Relaxed structures: Sc3Te4

In Sc3Te4, every Sc atom was replaced by Al, Ni or Ga. Each began in the structure of Sc3Te4, and the atoms and the lattice relaxed within its symmetry.

Sc3Te4 (C2/m), relaxed in PBEsol (VASP):
{"group": "C2/m", "cell": {"a": 15.127, "b": 4.056, "c": 7.105, "beta": 117.76}, "sites": [["Sc", "2a", 0, 0, 0], ["Sc", "4i", 0.2478, 0.5, 0.729], ["Te", "4i", 0.1172, 0, 0.4545], ["Te", "4i", 0.1274, 0.5, 0.9573]]}

Sc3Te4 (C2/m), relaxed in LDA (SIESTA):
{"group": "C2/m", "cell": {"a": 15.003, "b": 4.023, "c": 7.046, "beta": 117.77}, "sites": [["Sc", "2a", 0, 0, 0], ["Sc", "4i", 0.2481, 0.5, 0.7286], ["Te", "4i", 0.1166, 0, 0.4554], ["Te", "4i", 0.1271, 0.5, 0.9557]]}

Al3Te4 (C2/m), relaxed in PBEsol (VASP):
{"group": "C2/m", "cell": {"a": 14.549, "b": 3.967, "c": 6.924, "beta": 115.3}, "sites": [["Al", "2a", 0, 0, 0], ["Al", "4i", 0.2381, 0.5, 0.7096], ["Te", "4i", 0.1184, 0, 0.4563], ["Te", "4i", 0.1344, 0.5, 0.9794]]}

Al3Te4 (C2/m), relaxed in LDA (SIESTA):
{"group": "C2/m", "cell": {"a": 14.481, "b": 3.968, "c": 6.9, "beta": 115.04}, "sites": [["Al", "2a", 0, 0, 0], ["Al", "4i", 0.2362, 0.5, 0.7084], ["Te", "4i", 0.1182, 0, 0.4555], ["Te", "4i", 0.1346, 0.5, 0.9799]]}

Ni3Te4 (C2/m), relaxed in r2SCAN (VASP):
{"group": "C2/m", "cell": {"a": 12.649, "b": 3.956, "c": 6.713, "beta": 122.02}, "sites": [["Ni", "2a", 0, 0, 0], ["Ni", "4i", 0.2467, 0.5, 0.7595], ["Te", "4i", 0.1236, 0, 0.7831], ["Te", "4i", 0.1303, 0.5, 0.2934]]}

Ni3Te4 (C2/m), relaxed in LDA (SIESTA):
{"group": "C2/m", "cell": {"a": 12.398, "b": 3.924, "c": 6.636, "beta": 122.28}, "sites": [["Ni", "2a", 0, 0, 0], ["Ni", "4i", 0.2478, 0.5, 0.7374], ["Te", "4i", 0.1222, 0, 0.4657], ["Te", "4i", 0.1284, 0.5, 0.9626]]}

Ga3Te4 (C2/m), relaxed in LDA (SIESTA):
{"group": "C2/m", "cell": {"a": 13.445, "b": 4.214, "c": 7.049, "beta": 106.85}, "sites": [["Ga", "2a", 0, 0, 0], ["Ga", "4i", 0.2014, 0.5, 0.6563], ["Te", "4i", 0.1114, 0, 0.4241], ["Te", "4i", 0.139, 0.5, 0.9775]]}

Al3Te4 (C2/m), held on the lattice of Sc3Te4, relaxed in r2SCAN (VASP):
{"group": "C2/m", "cell": {"a": 15.329, "b": 4.143, "c": 7.245, "beta": 117.8}, "sites": [["Al", "2a", 0, 0, 0], ["Al", "4i", 0.2414, 0.5, 0.7112], ["Te", "4i", 0.1277, 0, 0.4582], ["Te", "4i", 0.1345, 0.5, 0.9832]]}

Al3Te4 (C2/m), held on the lattice of Sc3Te4, relaxed in PBEsol (VASP):
{"group": "C2/m", "cell": {"a": 15.127, "b": 4.056, "c": 7.105, "beta": 117.76}, "sites": [["Al", "2a", 0, 0, 0], ["Al", "4i", 0.2428, 0.5, 0.7132], ["Te", "4i", 0.1238, 0, 0.4581], ["Te", "4i", 0.1334, 0.5, 0.9781]]}

Al3Te4 (C2/m), held on the lattice of Sc3Te4, relaxed in LDA (SIESTA):
{"group": "C2/m", "cell": {"a": 15.004, "b": 4.023, "c": 7.046, "beta": 117.77}, "sites": [["Al", "2a", 0, 0, 0], ["Al", "4i", 0.2413, 0.5, 0.7129], ["Te", "4i", 0.1224, 0, 0.4571], ["Te", "4i", 0.1329, 0.5, 0.9755]]}
